Orthorhombic Sr4Mn5As5 from first principles

The starting structure is that of Sr4Pd5P5 (Cmcm), with Pd replaced by Mn, and P replaced by As.

Method
VASP relaxed the atoms and the lattice in PBE, with PBE PAW potentials (Mn_pv, As, Sr_sv), a 520 eV cutoff, Gaussian smearing of 0.1 eV and 6×3×6 k-points along the computed cell's own vectors. The spins are collinear and spin–orbit coupling is left out, so no moment has an orbital part. An atom's moment is the part within a sphere round it, so the atoms' moments needn't add up to the cell's. In a test, such moments on V to Ni lay typically 0.2 to 0.4 μB from measured ordered moments. In a test, a search of spin orders like the one below ended with antiparallel spins for three in four known antiferromagnets, and with parallel ones for seven in eight ferromagnets.

Computing times, on virtual CPUs of a shared server
Method | k-points | Work | Runs | Total CPU time
PBE (VASP) | 6×3×6 | 1 cell of 28 atoms, relaxed | 8 | 34 h
A total includes any relaxation, mostly from another method's geometry, and further runs for band edges, spin states, other properties or references, whose cells and meshes can differ.

The relaxed crystal lies within 0.1 Å of the higher symmetry Cmcm. In a test of crystals so near a higher symmetry, about one in twenty had stopped over 1 meV per atom short of its minimum. The PBE formation energy is against the pure elements, each relaxed by the same method, and has no fitted corrections. In a test on known compounds, such values lay typically 0.05 eV per atom from measured enthalpies, and over 0.18 in one case of ten. It doesn't show whether the crystal is stable against other compounds.

Structure
The crystal is orthorhombic, Amm2 (No. 38), with a = 8.542 Å, b = 4.244 Å, c = 35.732 Å. These and the sites are of the conventional cell, and the computed one has 28 atoms.

Element | Site | Position | Spin moment in PBE (μB)
Mn | 2b | 1/2, 0, 0.2751 | 3.73
Mn | 2a | 0, 0, 0.7247 | −3.74
Mn | 4c | 0.2502, 0, 0.0001 | 3.49
Mn | 2b | 1/2, 0, 0.1127 | 3.51
Mn | 2a | 0, 0, 0.8873 | 3.54
Mn | 2b | 1/2, 0, 0.8822 | 3.66
Mn | 2a | 0, 0, 0.1178 | 3.61
Mn | 2b | 1/2, 0, 0.4990 | 3.51
Mn | 2a | 0, 0, 0.5013 | 3.50
As | 2b | 1/2, 0, 0.7418 | −0.02
As | 2b | 1/2, 0, 0.9544 | −0.07
As | 2a | 0, 0, 0.9575 | −0.08
As | 2a | 0, 0, 0.0456 | −0.07
As | 2b | 1/2, 0, 0.0428 | −0.08
As | 2a | 0, 0, 0.3547 | 0.01
As | 2b | 1/2, 0, 0.6453 | −0.01
As | 2a | 0, 0, 0.6546 | −0.01
As | 2a | 0, 0, 0.2578 | 0.00
As | 2b | 1/2, 0, 0.3450 | −0.02
Sr | 4c | 0.2704, 0, 0.1901 | 0.01
Sr | 4c | 0.2267, 0, 0.8095 | 0.00
Sr | 4c | 0.2515, 0, 0.4222 | −0.02
Sr | 4c | 0.2476, 0, 0.5781 | −0.02

Results
Property | Method and value
Net spin moment of the 28-atom cell | PBE gives 29.14 μB
Formation energy | PBE gives −0.448 eV/atom
Volume | PBE gives 23.13 Å³ per atom

In PBE the state given has antiparallel spins that don't cancel, and no gap or one of under 0.1 eV. Its spins started with sizes of 4 μB on Mn. The crystal was first relaxed from a start with parallel spins, and two other patterns of signs were then tried at that geometry. The lower lay 13 meV per atom of Mn below the first state, so it was relaxed in its turn and is the one given. The first had parallel spins, with a net moment of 37.79 μB for this cell. An order that wasn't tried may lie lower. The relaxation kept the symmetry of the atoms and their starting spins. Any distortions of under 0.02 Å were then averaged out. The crystal started in the space group Cmcm and ended in Amm2. That change may belong to this one state at 0 K, and need not be seen in a sample.